Magnetic moments of Hf3Co2Si3 (Cmcm)

The starting structure is Materials Project mp-1188987.

Method
VASP relaxed the atoms and the lattice in PBE, with PBE PAW potentials (Si, Co, Hf_pv), a 520 eV cutoff, Gaussian smearing of 0.1 eV and 8×8×2 k-points along the computed cell's own vectors. The spins are collinear and spin–orbit coupling is left out, so no moment has an orbital part. An atom's moment is the part within a sphere round it, so the atoms' moments needn't add up to the cell's. In a test, a search of spin orders like the one below ended with antiparallel spins for three in four known antiferromagnets, and with parallel ones for seven in eight ferromagnets.

Computing times, on virtual CPUs of a shared Intel Xeon server
Method | k-points | Work | Runs | Total CPU time
PBE (VASP) | 8×8×2 | 1 cell of 16 atoms, relaxed | 5 | 3.1 h
A total includes any relaxation, mostly from another method's geometry, and further runs for band edges, spin states, other properties or references, whose cells and meshes can differ.

The PBE formation energy is against the pure elements, each relaxed by the same method, and has no fitted corrections. In a test on known compounds, such values lay typically 0.05 eV per atom from measured enthalpies, and over 0.18 in one case of ten. It doesn't show whether the crystal is stable against other compounds.

Structure
The crystal is orthorhombic (Cmcm). Its 16-atom cell in extended XYZ format, in Å:
16
Lattice="1.9126 -4.9692 0 1.9126 4.9692 0 0 0 12.7972" pbc="T T T"
Si 1.913 -1.094 12.261
Si 1.913 1.094 0.537
Si 1.913 -1.094 6.935
Si 1.913 1.094 5.862
Si 1.913 1.635 9.598
Si 1.913 -1.635 3.199
Co 1.913 -2.779 5.353
Co 1.913 2.779 7.445
Co 1.913 -2.779 1.046
Co 1.913 2.779 11.751
Hf 1.913 -4.221 11.304
Hf 1.913 4.221 1.493
Hf 1.913 -4.221 7.892
Hf 1.913 4.221 4.906
Hf 1.913 -1.344 9.598
Hf 1.913 1.344 3.199

Spin moments in μB, in the same order of atoms:
PBE: 0.00 0.00 0.00 0.00 0.00 0.00 0.16 0.16 0.16 0.16 0.01 0.01 0.01 0.01 0.02 0.02

Results
Property | Method and value
Net spin moment of the 16-atom cell | PBE gives 0.81 μB
Formation energy | PBE gives −0.844 eV/atom
Volume | PBE gives 15.20 Å³ per atom

In PBE the state given has parallel spins, and no gap or one of under 0.1 eV. Its spins started with sizes of 2.5 μB on Co. The crystal was first relaxed from a start with parallel spins, and two other patterns of signs were then tried at that geometry. The first state is the one given. The nearest other had no atom with a moment of 0.1 μB or more, with a net moment of 0.00 μB for this cell, and lay 1 meV per atom of Co above it. So small a difference leaves the true order open. The relaxation kept the symmetry of the atoms and their starting spins. Any distortions of under 0.02 Å were then averaged out.